Relaxed structures: Ti2N

The amount of C in Ti2N was varied, by putting it in place of one N atom in cells of 30 and 12 atoms. In each cell the atoms and the lattice relaxed.

C substituting for N in Ti2N (I41/amd), 10% C, relaxed in PBEsol:
{"group": "I-4", "cell": {"a": 9.201, "c": 8.789}, "sites": [["C", "2c", 0, 0.5, 0.25], ["N", "2b", 0, 0, 0.5], ["N", "8g", 0.099, 0.2002, 0.75], ["N", "8g", 0.1003, 0.7003, 0], ["Ti", "4e", 0, 0, 0.2691], ["Ti", "4f", 0, 0.5, 0.0161], ["Ti", "8g", 0.0993, 0.2, 0.9812], ["Ti", "8g", 0.1001, 0.7014, 0.2314], ["Ti", "8g", 0.1004, 0.1998, 0.5188], ["Ti", "8g", 0.1007, 0.7003, 0.7687]]}

C substituting for N in Ti2N (I41/amd), 25% C, relaxed in PBEsol:
{"group": "C222", "cell": {"a": 5.842, "b": 8.793, "c": 5.842}, "sites": [["C", "2a", 0, 0, 0], ["N", "2c", 0, 0.5, 0.5], ["N", "4k", 0.25, 0.25, 0.7496], ["Ti", "4g", 0, 0.2341, 0], ["Ti", "4h", 0, 0.2683, 0.5], ["Ti", "8l", 0.2497, 0.4816, 0.7487]]}
